TaAgAl (P4/nmm)

This crystal was built from TaAuAl (P4/nmm) by replacing Au by Ag.

We optimised the atoms and lattice with plane-wave r2SCAN in our DFT code, keeping the symmetry. For comparison we relaxed it with PBEsol (our DFT code).

Computing times, on virtual CPUs of a shared AMD EPYC server
Method | k-points | One run
r2SCAN (our DFT code) | 12×12×5 | 49 s on 1 CPU
PBEsol (our DFT code) | 12×12×5 | 43 s on 1 CPU
rMS-RPBEl (VASP) | 12×12×5 | not given
r2SCAN+SOC (our DFT code) | 12×12×5 | 1.8 min on 1 CPU
HSE06 (our DFT code) | 10×10×4 | 2.3 min on 4 CPUs
One run is the wall time to compute the 6-atom cell from scratch, at fixed geometry with those k-points, plus any analysis of its bands, orbitals and charges, which differs between methods.

The plasma energy is the unscreened one, from the bands' slopes on the Fermi surface, which was sampled on a fine grid of its own, and not on the k-mesh. It is not the plasmon's energy, which is shifted by transitions between bands. Among metals that have been measured, Drude fits to optical data mostly come within 10% of such values for simple and noble metals. They are up to about 40% lower for transition metals and their compounds, and lower still for strongly correlated ones. The mean over directions is a root mean square, and can be far from the value in any one direction: here the values in the basal plane and along c differ by a factor of up to 2.8. Spin-orbit coupling can matter with Ta: in tests on metals with 5d elements, it lowered the plasma energy by 5% typically and 17% at most. The product ρλ of resistivity and mean free path follows from the Fermi surface alone, which was sampled on a fine grid of its own, and not on the k-mesh. It assumes one mean free path λ for all electrons, and gives neither ρ nor λ by itself. The smaller it is, the less resistivity a thin film's or wire's surfaces add. As a guide to real films it is rough: among metals that have been measured, fits to resistivity against thickness match it for some, and are larger for most, at times tenfold. The mean over directions is a harmonic one, and can be far from the value in any one direction: here the values in the basal plane and along c differ by a factor of up to 6.9. Spin-orbit coupling can matter with Ta: in tests on W and Pt, it raised ρλ by 10 to 25%.

Tetragonal, P4/nmm (No. 129, origin choice 1), with a = 3.368 Å, c = 9.042 Å
Al 2c (0, 1/2, 0.248)
Ta 2c (1/2, 0, 0.073)
Ag 2c (1/2, 0, 0.405)

Property | Method and value
Formation energy (eV/atom) | r2SCAN gives −0.064, PBEsol gives −0.079
Volume per atom (Å³) | r2SCAN gives 17.10, PBEsol gives 16.77
Drude plasma energy (mean over directions), in eV | r2SCAN gives 4.58, PBEsol gives 4.50
Resistivity times mean free path, ρλ (mean over directions), in 10⁻¹⁶ Ω m² | r2SCAN gives 14.8, PBEsol gives 13.8

It has no band gap in r2SCAN. It has none in HSE06 either.

At 0 K, PBEsol finds an imaginary vibration in a supercell of 192 atoms, which may only come from too few k-points, though PBEsol in the program VASP finds no imaginary vibration at the zone centre.